Relaxed structures: Hf5Zr3C8

In Hf5Zr3C8, one Zr atom in 9 (site 2 of 3) was replaced by V, Ta or W. All runs used one cell of 48 atoms, in which the atoms and the lattice relaxed.

V substituting for Zr (site 2 of 3) in Hf5Zr3C8 (P3m1), 1 in 9, relaxed in r2SCAN:
{"group": "P31m", "cell": {"a": 5.751, "c": 20.935}, "sites": [["C", "3c", 0, 0.6661, 0.6261], ["C", "3c", 0, 0.6664, 0], ["C", "3c", 0, 0.6665, 0.7508], ["C", "3c", 0, 0.6665, 0.8753], ["C", "3c", 0, 0.668, 0.1253], ["C", "3c", 0, 0.6682, 0.4961], ["C", "3c", 0, 0.6791, 0.3713], ["C", "3c", 0, 0.6823, 0.2556], ["Hf", "1a", 0, 0, 0.063], ["Hf", "1a", 0, 0, 0.8129], ["Hf", "2b", "1/3", "2/3", 0.063], ["Hf", "2b", "1/3", "2/3", 0.8129], ["Hf", "3c", 0, 0.3329, 0.9378], ["Hf", "3c", 0, 0.333, 0.6878], ["Hf", "3c", 0, 0.3333, 0.4349], ["V", "1a", 0, 0, 0.3119], ["Zr", "1a", 0, 0, 0.5611], ["Zr", "2b", "1/3", "2/3", 0.3128], ["Zr", "2b", "1/3", "2/3", 0.5613], ["Zr", "3c", 0, 0.3341, 0.1893]]}

V substituting for Zr (site 2 of 3) in Hf5Zr3C8 (P3m1), 1 in 9, relaxed in PBEsol:
{"group": "P31m", "cell": {"a": 5.734, "c": 20.585}, "sites": [["C", "3c", 0, 0.6661, 0.6258], ["C", "3c", 0, 0.6663, 0.0002], ["C", "3c", 0, 0.6665, 0.7507], ["C", "3c", 0, 0.6665, 0.8753], ["C", "3c", 0, 0.6682, 0.1259], ["C", "3c", 0, 0.6685, 0.4958], ["C", "3c", 0, 0.6804, 0.3702], ["C", "3c", 0, 0.6821, 0.2563], ["Hf", "1a", 0, 0, 0.0632], ["Hf", "1a", 0, 0, 0.8129], ["Hf", "2b", "1/3", "2/3", 0.0631], ["Hf", "2b", "1/3", "2/3", 0.8129], ["Hf", "3c", 0, 0.333, 0.9379], ["Hf", "3c", 0, 0.333, 0.6877], ["Hf", "3c", 0, 0.334, 0.4346], ["V", "1a", 0, 0, 0.3125], ["Zr", "1a", 0, 0, 0.5611], ["Zr", "2b", "1/3", "2/3", 0.3128], ["Zr", "2b", "1/3", "2/3", 0.5612], ["Zr", "3c", 0, 0.3343, 0.1896]]}

Ta substituting for Zr (site 2 of 3) in Hf5Zr3C8 (P3m1), 1 in 9, relaxed in r2SCAN:
{"group": "P31m", "cell": {"a": 5.754, "c": 21.048}, "sites": [["C", "3c", 0, 0.6664, 0.6278], ["C", "3c", 0, 0.6665, 0.9984], ["C", "3c", 0, 0.6666, 0.7515], ["C", "3c", 0, 0.6666, 0.8748], ["C", "3c", 0, 0.6676, 0.1223], ["C", "3c", 0, 0.6678, 0.499], ["C", "3c", 0, 0.6749, 0.3747], ["C", "3c", 0, 0.6761, 0.2516], ["Hf", "1a", 0, 0, 0.0616], ["Hf", "1a", 0, 0, 0.8129], ["Hf", "2b", "1/3", "2/3", 0.0615], ["Hf", "2b", "1/3", "2/3", 0.813], ["Hf", "3c", 0, 0.3331, 0.9371], ["Hf", "3c", 0, 0.3332, 0.6886], ["Hf", "3c", 0, 0.3347, 0.4368], ["Ta", "1a", 0, 0, 0.3125], ["Zr", "1a", 0, 0, 0.5627], ["Zr", "2b", "1/3", "2/3", 0.3128], ["Zr", "2b", "1/3", "2/3", 0.5627], ["Zr", "3c", 0, 0.3349, 0.1874]]}

Ta substituting for Zr (site 2 of 3) in Hf5Zr3C8 (P3m1), 1 in 9, relaxed in PBEsol:
{"group": "P31m", "cell": {"a": 5.735, "c": 20.711}, "sites": [["C", "3c", 0, 0.6664, 0.6274], ["C", "3c", 0, 0.6665, 0.9986], ["C", "3c", 0, 0.6666, 0.7513], ["C", "3c", 0, 0.6666, 0.8749], ["C", "3c", 0, 0.6676, 0.1228], ["C", "3c", 0, 0.6678, 0.4989], ["C", "3c", 0, 0.6744, 0.3745], ["C", "3c", 0, 0.6753, 0.2517], ["Hf", "1a", 0, 0, 0.0616], ["Hf", "1a", 0, 0, 0.8129], ["Hf", "2b", "1/3", "2/3", 0.0615], ["Hf", "2b", "1/3", "2/3", 0.8129], ["Hf", "3c", 0, 0.3332, 0.9371], ["Hf", "3c", 0, 0.3332, 0.6886], ["Hf", "3c", 0, 0.3349, 0.4368], ["Ta", "1a", 0, 0, 0.3126], ["Zr", "1a", 0, 0, 0.5627], ["Zr", "2b", "1/3", "2/3", 0.3128], ["Zr", "2b", "1/3", "2/3", 0.5628], ["Zr", "3c", 0, 0.3349, 0.1875]]}

W substituting for Zr (site 2 of 3) in Hf5Zr3C8 (P3m1), 1 in 9, relaxed in r2SCAN:
{"group": "P31m", "cell": {"a": 5.736, "c": 21.106}, "sites": [["C", "3c", 0, 0.6659, 0.6276], ["C", "3c", 0, 0.666, 0.9986], ["C", "3c", 0, 0.6665, 0.7514], ["C", "3c", 0, 0.6665, 0.8749], ["C", "3c", 0, 0.6684, 0.123], ["C", "3c", 0, 0.6687, 0.4985], ["C", "3c", 0, 0.6789, 0.3734], ["C", "3c", 0, 0.6804, 0.2527], ["Hf", "1a", 0, 0, 0.0623], ["Hf", "1a", 0, 0, 0.8129], ["Hf", "2b", "1/3", "2/3", 0.0619], ["Hf", "2b", "1/3", "2/3", 0.8129], ["Hf", "3c", 0, 0.3328, 0.9373], ["Hf", "3c", 0, 0.3328, 0.6884], ["Hf", "3c", 0, 0.3355, 0.4361], ["W", "1a", 0, 0, 0.3124], ["Zr", "1a", 0, 0, 0.562], ["Zr", "2b", "1/3", "2/3", 0.3128], ["Zr", "2b", "1/3", "2/3", 0.5624], ["Zr", "3c", 0, 0.3357, 0.1882]]}

W substituting for Zr (site 2 of 3) in Hf5Zr3C8 (P3m1), 1 in 9, relaxed in PBEsol:
{"group": "P31m", "cell": {"a": 5.716, "c": 20.781}, "sites": [["C", "3c", 0, 0.6659, 0.6271], ["C", "3c", 0, 0.6661, 0.9989], ["C", "3c", 0, 0.6665, 0.7512], ["C", "3c", 0, 0.6665, 0.875], ["C", "3c", 0, 0.6684, 0.1235], ["C", "3c", 0, 0.6688, 0.4983], ["C", "3c", 0, 0.6786, 0.3731], ["C", "3c", 0, 0.6798, 0.2531], ["Hf", "1a", 0, 0, 0.0621], ["Hf", "1a", 0, 0, 0.8129], ["Hf", "2b", "1/3", "2/3", 0.0618], ["Hf", "2b", "1/3", "2/3", 0.8129], ["Hf", "3c", 0, 0.3328, 0.6885], ["Hf", "3c", 0, 0.3328, 0.9372], ["Hf", "3c", 0, 0.3358, 0.4361], ["W", "1a", 0, 0, 0.3126], ["Zr", "1a", 0, 0, 0.5622], ["Zr", "2b", "1/3", "2/3", 0.3128], ["Zr", "2b", "1/3", "2/3", 0.5625], ["Zr", "3c", 0, 0.3358, 0.1881]]}
